Relaxed structures: SnSiGe2

In SnSiGe2, every Sn atom was replaced by Hf or Pb. Each began in the structure of SnSiGe2, and the atoms and the lattice relaxed within its symmetry.

SnSiGe2 (P-4m2), relaxed in r2SCAN (VASP):
{"group": "P-4m2", "cell": {"a": 4.108, "c": 5.862}, "sites": [["Ge", "2g", 0, 0.5, 0.2258], ["Si", "1a", 0, 0, 0], ["Sn", "1c", 0.5, 0.5, 0.5]]}

SnSiGe2 (P-4m2), relaxed in LAK (VASP):
{"group": "P-4m2", "cell": {"a": 4.168, "c": 5.981}, "sites": [["Ge", "2g", 0, 0.5, 0.2252], ["Si", "1a", 0, 0, 0], ["Sn", "1c", 0.5, 0.5, 0.5]]}

SnSiGe2 (P-4m2), relaxed in optB88-vdW (SIESTA):
{"group": "P-4m2", "cell": {"a": 4.194, "c": 5.978}, "sites": [["Ge", "2g", 0, 0.5, 0.2265], ["Si", "1a", 0, 0, 0], ["Sn", "1c", 0.5, 0.5, 0.5]]}

HfSiGe2 (P-4m2), unstable to distortion according to a learned potential, relaxed in LAK (VASP):
{"group": "P-4m2", "cell": {"a": 4.131, "c": 6.125}, "sites": [["Ge", "2g", 0, 0.5, 0.2228], ["Hf", "1c", 0.5, 0.5, 0.5], ["Si", "1a", 0, 0, 0]]}

PbSiGe2 (P-4m2), relaxed in r2SCAN (VASP):
{"group": "P-4m2", "cell": {"a": 4.154, "c": 6.02}, "sites": [["Ge", "2g", 0, 0.5, 0.2179], ["Pb", "1c", 0.5, 0.5, 0.5], ["Si", "1a", 0, 0, 0]]}

PbSiGe2 (P-4m2), relaxed in LAK (VASP):
{"group": "P-4m2", "cell": {"a": 4.218, "c": 6.149}, "sites": [["Ge", "2g", 0, 0.5, 0.217], ["Pb", "1c", 0.5, 0.5, 0.5], ["Si", "1a", 0, 0, 0]]}

PbSiGe2 (P-4m2), relaxed in optB88-vdW (SIESTA):
{"group": "P-4m2", "cell": {"a": 4.238, "c": 6.179}, "sites": [["Ge", "2g", 0, 0.5, 0.2179], ["Pb", "1c", 0.5, 0.5, 0.5], ["Si", "1a", 0, 0, 0]]}

PbSiGe2 (P-4m2), held on the lattice of SnSiGe2, relaxed in r2SCAN (VASP):
{"group": "P-4m2", "cell": {"a": 4.111, "c": 5.857}, "sites": [["Ge", "2g", 0, 0.5, 0.2171], ["Pb", "1c", 0.5, 0.5, 0.5], ["Si", "1a", 0, 0, 0]]}

PbSiGe2 (P-4m2), held on the lattice of SnSiGe2, relaxed in LAK (VASP):
{"group": "P-4m2", "cell": {"a": 4.169, "c": 5.977}, "sites": [["Ge", "2g", 0, 0.5, 0.2165], ["Pb", "1c", 0.5, 0.5, 0.5], ["Si", "1a", 0, 0, 0]]}
